Computed properties of Au2GeS3 (Cmc21)

Au2GeS3 was derived from Cu2GeS3 (Cmc21) by replacing Cu by Au.

Structure relaxed by r2SCAN in our DFT code. Also run on that structure: the hybrid HSE06 (VASP). Relaxed separately: PBEsol (our DFT code).

Computing times, on virtual CPUs of a shared AMD EPYC server
Method | k-points | One run
r2SCAN (our DFT code) | 4×4×4 | 95 s on 1 CPU
PBEsol (our DFT code) | 4×4×4 | 36 s on 1 CPU
HSE06 (VASP) | 2×2×2 | not given
DD-RSH-CAM (our DFT code) | 2×2×2 | 75 s on 1 CPU
One run is the wall time to compute the 12-atom cell from scratch, at fixed geometry with those k-points, plus any analysis of its bands, orbitals and charges, which differs between methods. One run of DD-RSH-CAM (our DFT code) leaves out the run for its permittivity.

An atom moved by 1.4 Å as the cell relaxed, so its bonds may not be those that it was built with. The cell's proportions changed by 26% as it relaxed. The formation energy's elemental references include the S8 molecule.

The crystal is orthorhombic (Cmc21). Its primitive cell in POSCAR format:
Au2GeS3
1.0
6.1737 -3.9545 0
6.1737 3.9545 0
0 0 6.095
S Au Ge
6 4 2
Direct
0.6213 0.3787 0.7872
0.3787 0.6213 0.2872
0.935 0.3729 0.3458
0.065 0.6271 0.8458
0.6271 0.065 0.3458
0.3729 0.935 0.8458
0.1278 0.1392 0.0887
0.8722 0.8608 0.5887
0.8608 0.8722 0.0887
0.1392 0.1278 0.5887
0.6411 0.3589 0.4159
0.3589 0.6411 0.9159

Band gap (eV): r2SCAN gives 1.36, HSE06 gives 2.04, PBEsol gives 0.79
Formation energy (eV/atom): r2SCAN gives −0.236, PBEsol gives −0.150
Volume per atom (Å³): r2SCAN gives 24.80, PBEsol gives 23.97
Bulk modulus (GPa): PBEsol gives 13

In r2SCAN the gap is indirect; the valence edge is mainly Au d and S p; the conduction edge is mainly S p, Au p and Ge s. The hybrid DD-RSH-CAM in our DFT code disagrees on the band gap, giving 2.58 eV. The machine-learned potential PET-OMat-S has no result, as it relaxes the crystal to another structure.

At 0 K, r2SCAN finds a vibration that is very soft or unstable, though PBEsol in the program Quantum ESPRESSO finds no imaginary vibration at the zone centre.